Relaxed structures: ZrSnS2Te2

One point defect at a time was put into ZrSnS2Te2: Zr vacancy; Te-on-Sn antisite; Te vacancy. The perfect cell has 24 atoms. Its lattice was held, and the atoms relaxed.

ZrSnS2Te2 (P-3m1), relaxed in r2SCAN+D3(BJ) (VASP):
{"group": "P-3m1", "cell": {"a": 3.864, "c": 12.822}, "sites": [["S", "2d", "1/3", "2/3", 0.6057], ["Sn", "1a", 0, 0, 0], ["Te", "2d", "1/3", "2/3", 0.1436], ["Zr", "1b", 0, 0, 0.5]]}

A neutral Zr vacancy in ZrSnS2Te2 (P-3m1), 24-atom cell, relaxed in r2SCAN+D3(BJ) (VASP):
23
Lattice="7.7276 0 0 -3.8638 6.6923 0 0 0 12.8224" pbc="T T T"
Sn -3.588 6.528 0.05
Sn 4.078 0.054 0.293
Sn 5.851 3.125 0.293
Te 0.14 2.071 1.944
Te 3.708 2.315 1.925
Te 2.135 5.527 1.944
Te -1.723 5.451 1.977
S 5.649 1.195 5.106
S -0.117 4.524 5.098
S 1.777 1.207 5.17
S 3.702 4.541 5.17
Zr 3.731 0.203 6.248
Zr 5.549 3.351 6.248
Zr 1.894 3.362 6.327
S 3.741 2.296 7.799
S -1.981 5.6 7.855
S -0.183 2.542 8.01
S 1.566 5.572 8.01
Te -0.293 4.625 9.229
Te 2.307 0.837 11.04
Te 4.288 4.267 11.04
Te 6.069 0.952 11.093
Sn 1.854 3.385 12.704

A neutral Zr vacancy in ZrSnS2Te2 (P-3m1), 24-atom cell, relaxed in rev-vdW-DF2 (VASP):
23
Lattice="7.6882 0 0 -3.8441 6.6582 0 0 0 12.8256" pbc="T T T"
Sn -3.479 6.442 0.071
Sn -1.676 3.081 0.21
Sn 0.333 6.561 0.21
Te 3.857 2.206 1.897
Te 0.237 1.996 2.097
Te -1.67 5.397 2.067
Te 2.229 5.447 2.097
S 5.547 1.231 5.081
S -0.201 4.549 5.063
S 1.659 1.247 5.189
S 3.589 4.589 5.189
Zr 3.638 0.237 6.256
Zr 5.453 3.381 6.256
Zr 1.783 3.404 6.379
S 3.642 2.331 7.826
S -2.1 5.646 7.82
S -0.294 2.58 7.998
S 1.458 5.614 7.998
Te -0.454 4.695 9.324
Te 2.368 0.807 10.913
Te 4.324 4.196 10.913
Te 6.196 0.856 10.976
Sn 1.925 3.322 12.781

A neutral Te-on-Sn antisite in ZrSnS2Te2 (P-3m1), 24-atom cell, relaxed in r2SCAN+D3(BJ) (VASP):
{"group": "P-3m1", "cell": {"a": 7.728, "c": 12.822}, "sites": [["S", "2d", "1/3", "2/3", 0.3945], ["S", "6i", 0.1667, 0.3334, 0.6057], ["Sn", "3e", 0, 0.5, 0], ["Te", "1a", 0, 0, 0], ["Te", "2d", "1/3", "2/3", 0.8563], ["Te", "6i", 0.1687, 0.3374, 0.1475], ["Zr", "1b", 0, 0, 0.5], ["Zr", "3f", 0, 0.5, 0.5]]}

A neutral Te-on-Sn antisite in ZrSnS2Te2 (P-3m1), 24-atom cell, relaxed in rev-vdW-DF2 (VASP):
{"group": "P-3m1", "cell": {"a": 7.688, "c": 12.826}, "sites": [["S", "2d", "1/3", "2/3", 0.3924], ["S", "6i", 0.1667, 0.3335, 0.6074], ["Sn", "3e", 0, 0.5, 0], ["Te", "1a", 0, 0, 0], ["Te", "2d", "1/3", "2/3", 0.8507], ["Te", "6i", 0.168, 0.336, 0.1519], ["Zr", "1b", 0, 0, 0.5], ["Zr", "3f", 0, 0.5, 0.5]]}

A neutral Te vacancy in ZrSnS2Te2 (P-3m1), 24-atom cell, relaxed in r2SCAN+D3(BJ) (VASP):
23
Lattice="7.7276 0 0 -3.8638 6.6923 0 0 0 12.8224" pbc="T T T"
Sn 1.808 3.445 0.062
Sn 0.089 6.527 0.091
Te 2.395 5.806 1.643
Te 3.657 2.103 1.818
Te -0.196 2.753 2.101
Te -1.559 5.171 2.104
S 1.923 1.119 5.093
S 5.782 1.133 5.106
S 3.865 4.454 5.106
S -0.008 4.465 5.153
Zr 7.72 0.005 6.446
Zr 3.854 0.009 6.463
Zr 1.927 3.347 6.462
Zr 5.785 3.348 6.49
S 0 2.221 7.827
S 3.844 2.227 7.821
S -1.949 5.595 7.824
S 1.93 5.585 7.8
Te 5.658 1.039 10.834
Te 3.702 4.382 10.822
Te -0.2 4.388 10.93
Sn 0.245 0.134 12.28
Sn 5.561 3.229 12.642

A neutral Te vacancy in ZrSnS2Te2 (P-3m1), 24-atom cell, relaxed in rev-vdW-DF2 (VASP):
23
Lattice="7.6882 0 0 -3.8441 6.6582 0 0 0 12.8256" pbc="T T T"
Sn 1.778 3.403 0.03
Sn 0.05 6.486 0.045
Te 2.387 5.784 1.651
Te 3.582 2.056 1.895
Te -1.577 5.16 2.149
Te -0.192 2.697 2.15
S 1.926 1.122 5.069
S 5.763 1.133 5.081
S 3.854 4.441 5.08
S 0.005 4.453 5.124
Zr -0.001 0.011 6.443
Zr 3.843 0.017 6.467
Zr -1.923 3.339 6.48
Zr 1.927 3.337 6.464
S 0.008 2.22 7.844
S 3.837 2.227 7.845
S -1.928 5.572 7.844
S 1.932 5.565 7.826
Te 5.674 1.048 10.792
Te 3.711 4.387 10.783
Te -0.278 4.302 10.867
Sn 0.303 0.164 12.305
Sn 5.493 3.19 12.718
